Relaxed structures: CuBiSbCl

Hydrostatic pressure was applied to CuBiSbCl. The atoms and the lattice relaxed at each pressure.

CuBiSbCl (P3m1), at 0.5 GPa, relaxed in PBE+D3(BJ) (VASP):
{"group": "P3m1", "cell": {"a": 4.003, "c": 8.327}, "sites": [["Bi", "1a", 0, 0, 0.5167], ["Cl", "1a", 0, 0, 0.93], ["Cu", "1c", "2/3", "1/3", 0.0014], ["Sb", "1c", "2/3", "1/3", 0.3059]]}

CuBiSbCl (P3m1), at 1 GPa, relaxed in PBE+D3(BJ) (VASP):
{"group": "P3m1", "cell": {"a": 3.985, "c": 8.27}, "sites": [["Bi", "1a", 0, 0, 0.5189], ["Cl", "1a", 0, 0, 0.9289], ["Cu", "1c", "2/3", "1/3", 0.0001], ["Sb", "1c", "2/3", "1/3", 0.3061]]}

CuBiSbCl (P3m1), at 2 GPa, relaxed in PBE+D3(BJ) (VASP):
{"group": "P3m1", "cell": {"a": 3.952, "c": 8.184}, "sites": [["Bi", "1a", 0, 0, 0.5223], ["Cl", "1a", 0, 0, 0.9271], ["Cu", "1c", "2/3", "1/3", 0.9982], ["Sb", "1c", "2/3", "1/3", 0.3063]]}
